Relaxed structures: NiCo2S4

In NiCo2S4, every Co atom was replaced by Cr, Mn, Fe or In. Each began in the structure of NiCo2S4, and the atoms and the lattice relaxed within its symmetry.

NiMn2S4 (Fd-3m), spin-polarized, relaxed in PBEsol (VASP):
{"group": "Fd-3m", "origin": 2, "cell": {"a": 9.411}, "sites": [["Mn", "16d", 0, 0, 0.5], ["Ni", "8a", 0.125, 0.125, 0.125], ["S", "32e", 0.0056, 0.0056, 0.7444]]}

NiFe2S4 (Fd-3m), spin-polarized, unstable to distortion according to a learned potential, relaxed in PBEsol (VASP):
{"group": "Fd-3m", "origin": 2, "cell": {"a": 9.234}, "sites": [["Fe", "16d", 0, 0, 0.5], ["Ni", "8a", 0.125, 0.125, 0.125], ["S", "32e", 0.0075, 0.0075, 0.7425]]}

NiIn2S4 (Fd-3m), spin-polarized, relaxed in PBEsol (VASP):
{"group": "Fd-3m", "origin": 2, "cell": {"a": 10.375}, "sites": [["In", "16d", 0, 0, 0.5], ["Ni", "8a", 0.125, 0.125, 0.125], ["S", "32e", 0.0018, 0.0018, 0.2482]]}

NiMn2S4 (Fd-3m), held on the lattice of NiCo2S4, spin-polarized, relaxed in PBEsol (VASP):
{"group": "Fd-3m", "origin": 2, "cell": {"a": 9.197}, "sites": [["Mn", "16c", 0, 0, 0], ["Ni", "8b", 0.125, 0.125, 0.625], ["S", "32e", 0.0051, 0.0051, 0.2449]]}
